Relaxed structures: SnGeO4

In SnGeO4, every Sn atom was replaced by Si or Ti. Each began in the structure of SnGeO4, and the atoms and the lattice relaxed within its symmetry.

SiGeO4 (Cmmm), relaxed in LAK (VASP):
{"group": "Cmmm", "cell": {"a": 6.065, "b": 6.133, "c": 2.781}, "sites": [["Ge", "2c", 0, 0.5, 0.5], ["O", "4g", 0.2031, 0.5, 0], ["O", "4j", 0, 0.1857, 0.5], ["Si", "2a", 0, 0, 0]]}

TiGeO4 (Cmmm), relaxed in LAK (VASP):
{"group": "Cmmm", "cell": {"a": 6.412, "b": 6.454, "c": 2.923}, "sites": [["Ge", "2c", 0, 0.5, 0.5], ["O", "4h", 0.2006, 0, 0.5], ["O", "4i", 0, 0.3106, 0], ["Ti", "2a", 0, 0, 0]]}

TiGeO4 (Cmmm), held on the lattice of SnGeO4, relaxed in LAK (VASP):
{"group": "Cmmm", "cell": {"a": 6.459, "b": 6.578, "c": 3.066}, "sites": [["Ge", "2c", 0, 0.5, 0.5], ["O", "4h", 0.1979, 0, 0.5], ["O", "4i", 0, 0.3116, 0], ["Ti", "2a", 0, 0, 0]]}
